Relaxed structures: BaTiO3

A uniaxial stress strained BaTiO3 along [100]. Positive strain is tensile. The atoms and the rest of the lattice relaxed, so that the only stress is the imposed one.

BaTiO3 (P4mm), -2% uniaxial strain along [100], relaxed in r2SCAN (our DFT code) (doubtful):
{"group": "Pmm2", "cell": {"a": 3.893, "b": 3.99, "c": 4.167}, "sites": [["Ba", "1d", 0.5, 0.5, 0.588], ["O", "1a", 0, 0, 0.5423], ["O", "1b", 0, 0.5, 0.0653], ["O", "1c", 0.5, 0, 0.0577], ["Ti", "1a", 0, 0, 0.1068]]}

BaTiO3 (P4mm), -2% uniaxial strain along [100], relaxed in PBEsol (our DFT code):
{"group": "Pmm2", "cell": {"a": 3.876, "b": 3.973, "c": 4.092}, "sites": [["Ba", "1d", 0.5, 0.5, 0.5853], ["O", "1a", 0, 0, 0.5493], ["O", "1b", 0, 0.5, 0.0655], ["O", "1c", 0.5, 0, 0.0582], ["Ti", "1a", 0, 0, 0.1018]]}

BaTiO3 (P4mm), -2% uniaxial strain along [100], relaxed in LDA (GPAW):
{"group": "Pmm2", "cell": {"a": 3.86, "b": 3.956, "c": 4.03}, "sites": [["Ba", "1d", 0.5, 0.5, 0.5817], ["O", "1a", 0, 0, 0.5544], ["O", "1b", 0, 0.5, 0.0668], ["O", "1c", 0.5, 0, 0.0604], ["Ti", "1a", 0, 0, 0.0967]]}

BaTiO3 (P4mm), -1% uniaxial strain along [100], relaxed in PBEsol (our DFT code):
{"group": "Pmm2", "cell": {"a": 3.916, "b": 3.964, "c": 4.066}, "sites": [["Ba", "1d", 0.5, 0.5, 0.5837], ["O", "1a", 0, 0, 0.5512], ["O", "1b", 0, 0.5, 0.0644], ["O", "1c", 0.5, 0, 0.0612], ["Ti", "1a", 0, 0, 0.0996]]}

BaTiO3 (P4mm), -1% uniaxial strain along [100], relaxed in LDA (GPAW):
{"group": "Pmm2", "cell": {"a": 3.899, "b": 3.948, "c": 4.008}, "sites": [["Ba", "1d", 0.5, 0.5, 0.5804], ["O", "1a", 0, 0, 0.5563], ["O", "1b", 0, 0.5, 0.0659], ["O", "1c", 0.5, 0, 0.0632], ["Ti", "1a", 0, 0, 0.0943]]}

BaTiO3 (P4mm), +1% uniaxial strain along [100], relaxed in PBEsol (our DFT code):
{"group": "Pmm2", "cell": {"a": 3.947, "b": 3.995, "c": 4.025}, "sites": [["Ba", "1d", 0.5, 0.5, 0.4183], ["O", "1a", 0, 0, 0.4459], ["O", "1b", 0, 0.5, 0.9347], ["O", "1c", 0.5, 0, 0.9372], ["Ti", "1a", 0, 0, 0.9038]]}

BaTiO3 (P4mm), +1% uniaxial strain along [100], relaxed in LDA (GPAW):
{"group": "Pmm2", "cell": {"a": 3.93, "b": 3.978, "c": 3.972}, "sites": [["Ba", "1d", 0.5, 0.5, 0.4214], ["O", "1a", 0, 0, 0.4408], ["O", "1b", 0, 0.5, 0.9331], ["O", "1c", 0.5, 0, 0.9351], ["Ti", "1a", 0, 0, 0.9095]]}

BaTiO3 (P4mm), +2% uniaxial strain along [100], relaxed in r2SCAN (our DFT code) (doubtful):
{"group": "Pmm2", "cell": {"a": 3.954, "b": 4.052, "c": 4.073}, "sites": [["Ba", "1d", 0.5, 0.5, 0.4167], ["O", "1a", 0, 0, 0.4514], ["O", "1b", 0, 0.5, 0.9337], ["O", "1c", 0.5, 0, 0.9387], ["Ti", "1a", 0, 0, 0.8995]]}

BaTiO3 (P4mm), +2% uniaxial strain along [100], relaxed in PBEsol (our DFT code):
{"group": "Pmm2", "cell": {"a": 3.938, "b": 4.035, "c": 4.009}, "sites": [["Ba", "1d", 0.5, 0.5, 0.419], ["O", "1a", 0, 0, 0.4448], ["O", "1b", 0, 0.5, 0.9333], ["O", "1c", 0.5, 0, 0.9379], ["Ti", "1a", 0, 0, 0.9051]]}

BaTiO3 (P4mm), +2% uniaxial strain along [100], relaxed in LDA (GPAW):
{"group": "Pmm2", "cell": {"a": 3.921, "b": 4.017, "c": 3.958}, "sites": [["Ba", "1d", 0.5, 0.5, 0.422], ["O", "1a", 0, 0, 0.4397], ["O", "1b", 0, 0.5, 0.9318], ["O", "1c", 0.5, 0, 0.9355], ["Ti", "1a", 0, 0, 0.9109]]}

BaTiO3 (P4mm), +2% uniaxial strain along [100], other dimensions held, relaxed in r2SCAN (our DFT code) (doubtful):
{"group": "Pmm2", "cell": {"a": 3.972, "b": 4.052, "c": 4.113}, "sites": [["Ba", "1d", 0.5, 0.5, 0.4144], ["O", "1a", 0, 0, 0.4554], ["O", "1b", 0, 0.5, 0.9347], ["O", "1c", 0.5, 0, 0.9391], ["Ti", "1a", 0, 0, 0.8964]]}

BaTiO3 (P4mm), +2% uniaxial strain along [100], other dimensions held, relaxed in PBEsol (our DFT code):
{"group": "Pmm2", "cell": {"a": 3.955, "b": 4.035, "c": 4.044}, "sites": [["Ba", "1d", 0.5, 0.5, 0.4169], ["O", "1a", 0, 0, 0.4484], ["O", "1b", 0, 0.5, 0.9344], ["O", "1c", 0.5, 0, 0.9385], ["Ti", "1a", 0, 0, 0.9018]]}

BaTiO3 (P4mm), +2% uniaxial strain along [100], other dimensions held, relaxed in LDA (GPAW):
{"group": "Pmm2", "cell": {"a": 3.938, "b": 4.017, "c": 3.991}, "sites": [["Ba", "1d", 0.5, 0.5, 0.4201], ["O", "1a", 0, 0, 0.4435], ["O", "1b", 0, 0.5, 0.933], ["O", "1c", 0.5, 0, 0.9365], ["Ti", "1a", 0, 0, 0.9069]]}
